Crystal record: BaSiOSe2 (P212121)

This crystal was modelled from SrGeOSe2 (P212121) by replacing Ge by Si, then replacing Sr by Ba.

Method
HSE06: hybrid DFT, gave the structure
r2SCAN: meta-GGA DFT, relaxed for itself
SevenNet-0: machine-learned potential, relaxed for itself
PBEsol: plane-wave DFT, relaxed for itself

Computing times, on virtual CPUs of a shared Intel Xeon server
Method | k-points | One run
HSE06 | 3×2×1 | 5.2 min on 2 CPUs
PBEsol | 4×3×2 | 2 min on 2 CPUs
r2SCAN | 4×3×2 | 3.8 min on 6 CPUs
r2SCANh | 4×3×2 | 2.7 min on 16 CPUs
SevenNet-0 | n/a | under 1 s on 1 CPU
One run is the wall time to compute the 20-atom cell from scratch, at fixed geometry with those k-points, plus any analysis of its bands, orbitals and charges, which differs between methods. Semilocal runs correct the energies, forces and stresses of HSE06 and r2SCANh for a coarse k-mesh, and a single run's time leaves them out.

The HSE06 k-mesh is coarse, which can put its gap about 0.1 eV off.

Structure
The crystal is orthorhombic, P212121 (No. 19), with a = 4.779 Å, b = 8.659 Å, c = 12.470 Å. Its sites are O 4a (0.022, 0.805, 0.0294); Si 4a (0.270, 0.677, 0.0604); Se 4a (0.077, 0.241, 0.7201), 4a (0.099, 0.439, 0.0446); Ba 4a (0.077, 0.071, 0.1512). Si has 2 O at 1.66 and 2 Se at 2.23 to 2.24 Å.

Stability
At 0 K, PBEsol finds no imaginary vibration at the zone centre.

Properties
Property | HSE06 | r2SCAN | SevenNet-0 | PBEsol
Band gap (eV) | 4.16 | 3.52 | n/a | 2.89
Formation energy (eV/atom) | −2.006 | −2.087 | −1.856 | −1.873
Volume per atom (Å³) | 25.80 | 25.40 | 26.64 | 24.38
Bulk modulus (GPa) | 20 | 28 | 23 | 30
Harmonic-mean electron mass (m_e) | n/a | 0.640 | n/a | n/a
Harmonic-mean hole mass (m_e) | n/a | 0.93 | n/a | n/a
Shear modulus (GPa) | 16 | 17 | 10 | 16
Debye temperature from elasticity (K) | 210 | 221 | 168 | 213
Highest TO phonon at Γ (cm⁻¹) | n/a | n/a | 850 | 925

In HSE06 the gap is direct.